Relaxed structures: LiSbS

In LiSbS, every Sb atom was replaced by P or Bi. Each began in the structure of LiSbS, and the atoms and the lattice relaxed within its symmetry.

LiSbS (P21/m), relaxed in r2SCAN+rVV10 (our DFT code):
{"group": "P2_1/m", "cell": {"a": 4.45, "b": 4.372, "c": 7.083, "beta": 90.57}, "sites": [["Li", "2e", 0.2483, 0.75, 0.0034], ["S", "2e", 0.2493, 0.25, 0.8483], ["Sb", "2e", 0.2182, 0.25, 0.5051]]}

LiSbS (P21/m), relaxed in rVV10 (our DFT code):
{"group": "P2_1/m", "cell": {"a": 4.525, "b": 4.448, "c": 7.125, "beta": 90.7}, "sites": [["Li", "2e", 0.2485, 0.75, 0.0028], ["S", "2e", 0.2486, 0.25, 0.8536], ["Sb", "2e", 0.2177, 0.25, 0.5062]]}

LiSbS (P21/m), relaxed in vdW-DF3-opt2 (Quantum ESPRESSO):
{"group": "P2_1/m", "cell": {"a": 4.459, "b": 4.39, "c": 7.072, "beta": 90.38}, "sites": [["Li", "2e", 0.2478, 0.75, 0.0029], ["S", "2e", 0.2505, 0.25, 0.85], ["Sb", "2e", 0.2199, 0.25, 0.5026]]}

LiSbS (P21/m), relaxed in optB88-vdW (CP2K):
{"group": "P2_1/m", "cell": {"a": 4.586, "b": 4.474, "c": 7.113, "beta": 90.96}, "sites": [["Li", "2e", 0.2489, 0.75, 0.0048], ["S", "2e", 0.2472, 0.25, 0.8557], ["Sb", "2e", 0.2135, 0.25, 0.5056]]}

LiPS (P21/m), relaxed in r2SCAN+rVV10 (our DFT code):
{"group": "P2_1/m", "cell": {"a": 4.453, "b": 3.67, "c": 6.825, "beta": 95.12}, "sites": [["Li", "2e", 0.2492, 0.75, 0.0482], ["P", "2e", 0.1645, 0.25, 0.5147], ["S", "2e", 0.2353, 0.25, 0.8239]]}

LiPS (P21/m), relaxed in rVV10 (our DFT code):
{"group": "P2_1/m", "cell": {"a": 4.401, "b": 3.751, "c": 6.953, "beta": 95.47}, "sites": [["Li", "2e", 0.2513, 0.75, 0.0388], ["P", "2e", 0.1681, 0.25, 0.5166], ["S", "2e", 0.2295, 0.25, 0.8252]]}

LiPS (P21/m), relaxed in optB88-vdW (CP2K):
{"group": "P2_1/m", "cell": {"a": 4.49, "b": 3.745, "c": 6.883, "beta": 95.45}, "sites": [["Li", "2e", 0.2512, 0.75, 0.0471], ["P", "2e", 0.1666, 0.25, 0.515], ["S", "2e", 0.2319, 0.25, 0.827]]}

LiBiS (P21/m), relaxed in rVV10 (our DFT code):
{"group": "P2_1/m", "cell": {"a": 4.643, "b": 4.602, "c": 7.085, "beta": 90.66}, "sites": [["Bi", "2e", 0.2276, 0.75, 0.5017], ["Li", "2e", 0.247, 0.25, 0.9992], ["S", "2e", 0.2547, 0.75, 0.1366]]}

LiBiS (P21/m), relaxed in vdW-DF3-opt2 (Quantum ESPRESSO):
{"group": "P2_1/m", "cell": {"a": 4.579, "b": 4.538, "c": 7.022, "beta": 90.9}, "sites": [["Bi", "2e", 0.2281, 0.75, 0.5065], ["Li", "2e", 0.2465, 0.25, 0.9989], ["S", "2e", 0.2564, 0.75, 0.1412]]}

LiBiS (P21/m), relaxed in optB88-vdW (CP2K):
{"group": "P2_1/m", "cell": {"a": 4.706, "b": 4.64, "c": 7.064, "beta": 90.48}, "sites": [["Bi", "2e", 0.2229, 0.75, 0.5008], ["Li", "2e", 0.247, 0.25, 0.998], ["S", "2e", 0.2538, 0.75, 0.1341]]}
